Relaxed structures: NbW3Ti2C6

Films of NbW3Ti2C6 with (010) faces were cut to different thicknesses. Each has the bulk's composition, and bare surfaces. Indices refer to the conventional cell of the ordered crystal (C2/m). On the hexagonal axes of the simpler crystal in which Ti and Nb aren't told apart, (010) is of the type {11-20}. The in-plane lattice was held at the bulk's, and all atoms relaxed.

The (010) surface of NbW3Ti2C6 (C2/m), 4.6 Å film, relaxed in PBEsol (Quantum ESPRESSO):
12
Lattice="5.322 -0.0005 0 -1.7681 5.0076 0 0 0 16.109" pbc="T T F"
C 3.627 1.228 6.485
C -0.073 3.779 6.485
W 0 0 6.735
Ti 1.777 2.504 6.653
Nb 2.661 0 8.054
C 0.889 1.283 8.054
W -0.884 2.504 8.054
C 2.665 3.724 8.054
W 0 0 9.374
Ti 1.777 2.504 9.456
C 3.627 1.228 9.624
C -0.073 3.779 9.624

The (010) surface of NbW3Ti2C6 (C2/m), 9.2 Å film, relaxed in PBEsol (Quantum ESPRESSO):
24
Lattice="5.322 -0.0005 0 -1.7681 5.0076 0 0 0 20.7082" pbc="T T F"
C 3.649 1.202 6.454
C -0.095 3.806 6.454
Ti 1.777 2.504 6.654
W 0 0 6.769
W -0.884 2.504 7.94
Nb 2.661 0 8.021
C 0.891 1.297 8.041
C 2.663 3.71 8.041
W 0 0 9.565
C 3.555 1.276 9.606
Ti 1.777 2.504 9.584
C -0.002 3.731 9.606
Ti 2.661 0 11.124
C 0.883 1.228 11.103
W -0.884 2.504 11.143
C 2.671 3.78 11.103
C 3.547 1.206 12.667
Nb 1.777 2.504 12.687
C 0.007 3.801 12.667
W 0 0 12.768
W -0.884 2.504 13.939
Ti 2.661 0 14.054
C 0.789 1.302 14.255
C 2.765 3.705 14.255

The (010) surface of NbW3Ti2C6 (C2/m), 13.8 Å film, relaxed in PBEsol (Quantum ESPRESSO):
36
Lattice="5.322 -0.0005 0 -1.7681 5.0076 0 0 0 25.3074" pbc="T T F"
C 3.652 1.202 6.449
C -0.098 3.805 6.449
Ti 1.777 2.504 6.657
W 0 0 6.763
Nb 2.661 0 8.015
C 0.89 1.293 8.039
W -0.884 2.504 7.955
C 2.664 3.714 8.039
W 0 0 9.568
C 3.557 1.276 9.6
Ti 1.777 2.504 9.593
C -0.003 3.731 9.6
Ti 2.661 0 11.133
C 0.889 1.237 11.085
C 2.665 3.771 11.085
W -0.884 2.504 11.172
W 0 0 12.654
C 3.544 1.216 12.654
Nb 1.777 2.504 12.654
C 0.01 3.791 12.654
W -0.884 2.504 14.135
Ti 2.661 0 14.174
C 0.889 1.237 14.222
C 2.665 3.771 14.222
W 0 0 15.739
C 3.557 1.276 15.707
Ti 1.777 2.504 15.714
C -0.003 3.731 15.707
Nb 2.661 0 17.292
C 0.89 1.293 17.268
C 2.664 3.714 17.268
W -0.884 2.504 17.352
W 0 0 18.544
Ti 1.777 2.504 18.65
C 3.652 1.202 18.859
C -0.098 3.805 18.859
